Relaxed structures: SrCa2Al

Films of SrCa2Al with (110) faces were cut to different thicknesses. Each has the bulk's composition, and bare surfaces. Indices refer to the conventional cell of the ordered crystal (P4/mmm). The in-plane lattice was held at the bulk's, and all atoms relaxed.

SrCa2Al (P4/mmm), relaxed in LDA (SIESTA):
{"group": "P4/mmm", "cell": {"a": 3.691, "c": 9.599}, "sites": [["Al", "1b", 0, 0, 0.5], ["Ca", "2h", 0.5, 0.5, 0.3139], ["Sr", "1a", 0, 0, 0]]}

The (110) surface of SrCa2Al (P4/mmm), 5.3 Å film, relaxed in r2SCAN (VASP):
8
Lattice="10.065 0 0 0 5.4202 0 0 0 15.6729" pbc="T T F"
Sr 0 2.71 6.306
Ca 3.12 0 6.51
Ca 6.945 0 6.51
Al 5.032 2.71 6.718
Al 5.032 0 8.955
Ca 3.12 2.71 9.163
Ca 6.945 2.71 9.163
Sr 0 0 9.367

The (110) surface of SrCa2Al (P4/mmm), 5.3 Å film, relaxed in PBEsol (VASP):
8
Lattice="9.8239 0 0 0 5.3451 0 0 0 15.6729" pbc="T T F"
Sr 0 2.673 6.329
Ca 3.024 0 6.515
Ca 6.8 0 6.515
Al 4.912 2.673 6.757
Al 4.912 0 8.916
Ca 3.024 2.673 9.158
Ca 6.8 2.673 9.158
Sr 0 0 9.344

The (110) surface of SrCa2Al (P4/mmm), 5.3 Å film, relaxed in LDA (SIESTA):
8
Lattice="9.6018 0 0 0 5.2189 0 0 0 15.6729" pbc="T T F"
Sr 0 2.609 6.366
Ca 2.952 0 6.598
Ca 6.65 0 6.598
Al 4.801 2.609 6.666
Al 4.801 0 9.007
Ca 2.952 2.609 9.075
Ca 6.65 2.609 9.075
Sr 0 0 9.306

The (110) surface of SrCa2Al (P4/mmm), 8.0 Å film, relaxed in r2SCAN (VASP):
12
Lattice="10.065 0 0 0 5.4202 0 0 0 18.3458" pbc="T T F"
Sr 0 2.71 6.086
Ca 3.238 0 6.509
Ca 6.827 0 6.509
Al 5.032 2.71 6.588
Sr 0 0 9.173
Al 5.032 0 9.173
Ca 3.142 2.71 9.173
Ca 6.923 2.71 9.173
Ca 3.238 0 11.837
Ca 6.827 0 11.837
Al 5.032 2.71 11.758
Sr 0 2.71 12.26

The (110) surface of SrCa2Al (P4/mmm), 8.0 Å film, relaxed in PBEsol (VASP):
12
Lattice="9.8239 0 0 0 5.3451 0 0 0 18.3458" pbc="T T F"
Sr 0 2.673 6.135
Ca 3.136 0 6.545
Ca 6.687 0 6.545
Al 4.912 2.673 6.67
Sr 0 0 9.173
Al 4.912 0 9.173
Ca 3.012 2.673 9.173
Ca 6.811 2.673 9.173
Al 4.912 2.673 11.676
Ca 3.136 0 11.801
Ca 6.687 0 11.801
Sr 0 2.673 12.211

The (110) surface of SrCa2Al (P4/mmm), 8.0 Å film, relaxed in LDA (SIESTA):
12
Lattice="9.6018 0 0 0 5.2189 0 0 0 18.3458" pbc="T T F"
Sr 0 2.609 6.246
Ca 3.051 0 6.618
Ca 6.551 0 6.618
Al 4.801 2.609 6.651
Sr 0 0 9.173
Al 4.801 0 9.173
Ca 2.923 2.609 9.173
Ca 6.678 2.609 9.173
Ca 3.051 0 11.728
Ca 6.551 0 11.728
Al 4.801 2.609 11.695
Sr 0 2.609 12.1

The (110) surface of SrCa2Al (P4/mmm), 10.7 Å film, relaxed in r2SCAN (VASP):
16
Lattice="10.065 0 0 0 5.4202 0 0 0 21.0187" pbc="T T F"
Sr 0 2.71 6.02
Ca 3.186 0 6.488
Ca 6.879 0 6.488
Al 5.032 2.71 6.698
Sr 0 0 9.018
Al 5.032 0 9.073
Ca 3.143 2.71 9.213
Ca 6.922 2.71 9.213
Ca 3.143 0 11.806
Ca 6.922 0 11.806
Al 5.032 2.71 11.945
Sr 0 2.71 12.001
Al 5.032 0 14.321
Ca 3.186 2.71 14.531
Ca 6.879 2.71 14.531
Sr 0 0 14.999

The (110) surface of SrCa2Al (P4/mmm), 10.7 Å film, relaxed in PBEsol (VASP):
16
Lattice="9.8239 0 0 0 5.3451 0 0 0 21.0187" pbc="T T F"
Sr 0 2.673 6.091
Ca 3.096 0 6.544
Ca 6.727 0 6.544
Al 4.912 2.673 6.771
Sr 0 0 9.04
Al 4.912 0 9.11
Ca 3.029 2.673 9.232
Ca 6.794 2.673 9.232
Ca 3.029 0 11.787
Ca 6.794 0 11.787
Al 4.912 2.673 11.908
Sr 0 2.673 11.979
Al 4.912 0 14.247
Ca 3.096 2.673 14.475
Ca 6.727 2.673 14.475
Sr 0 0 14.928

The (110) surface of SrCa2Al (P4/mmm), 10.7 Å film, relaxed in LDA (SIESTA):
16
Lattice="9.6018 0 0 0 5.2189 0 0 0 21.0187" pbc="T T F"
Sr 0 2.609 6.237
Ca 3.02 0 6.656
Ca 6.582 0 6.656
Al 4.801 2.609 6.773
Sr 0 0 9.093
Al 4.801 0 9.189
Ca 2.924 2.609 9.234
Ca 6.677 2.609 9.234
Ca 2.924 0 11.784
Ca 6.677 0 11.784
Al 4.801 2.609 11.829
Sr 0 2.609 11.926
Al 4.801 0 14.246
Ca 3.02 2.609 14.363
Ca 6.582 2.609 14.363
Sr 0 0 14.781
